Triclinic Mg2Sn2SbPAs2 from first principles

Mg2Sn2SbPAs2 was modelled from MgSnPAs (Cc) by making a 1 + 1 superlattice of P and Sb (001) planes ({001} on the underlying tetragonal axes).

We optimised the atoms and lattice with plane-wave HSE06 in VASP. For comparison we relaxed it with r2SCAN (VASP) and the machine-learned potential PET-MAD-S 1.6+D3(BJ).

Computing times, on virtual CPUs of a shared Intel Xeon server
Method | k-points | One run
HSE06 (VASP) | 3×3×2 | 4.5 min on 4 CPUs
r2SCAN (VASP) | 5×5×4 | 3.7 min on 2 CPUs
MS-B86bl (VASP) | 5×5×4 | 6 min on 1 CPU
SCAN (VASP) | 5×5×4 | 4.3 min on 1 CPU
HSEsol (VASP) | 3×3×3 | 2.6 min on 12 CPUs
PET-MAD-S 1.6+D3(BJ) | n/a | under 1 s on 1 CPU
One run is the wall time to compute the 8-atom cell from scratch, at fixed geometry with those k-points, plus any analysis of its bands, orbitals and charges, which differs between methods. Semilocal runs correct the energies, forces and stresses of HSE06 (VASP) for a coarse k-mesh, and a single run's time leaves them out.

Spin-orbit coupling is left out of the properties listed below, though the crystal holds Sb. The formation energy's elemental references include orthorhombic P. The HSE06 k-mesh is coarse, which can put its gap about 0.05 eV off.

The crystal is triclinic (P1). Its primitive cell in POSCAR format:
Mg2Sn2SbPAs2
1.0
6.196 0.0004 -0.0444
0 6.1034 0.0006
-3.1154 -3.0255 6.0313
Mg Sb P As Sn
2 1 1 2 2
Direct
0.9018 0.1244 0.0239
0.0972 0.8345 0.4758
0.4915 0.2343 0.7501
0.2547 0.4971 0.2499
0.7353 0.9972 0.2504
0.9916 0.7513 0.7499
0.6187 0.3807 0.4936
0.3575 0.6288 0.0066

Band gap (eV): HSE06 gives 1.23, r2SCAN gives 0.93
Formation energy (eV/atom): HSE06 gives −0.332, r2SCAN gives −0.348, PET-MAD-S 1.6+D3(BJ) gives −0.329
Volume per atom (Å³): HSE06 gives 28.41, r2SCAN gives 28.51, PET-MAD-S 1.6+D3(BJ) gives 28.15
Bulk modulus (GPa): PET-MAD-S 1.6+D3(BJ) gives 50

In HSE06 the gap is direct; the valence edge is mainly Sb p and As p. PBEsol in the program VASP disagrees on the band gap, giving 0.47 eV. Local-orbital PBEsol in the program SIESTA disagrees on the band gap, giving 0.53 eV.

At 0 K, PET-MAD-S 1.6+D3(BJ) finds no imaginary vibration in a supercell of 64 atoms.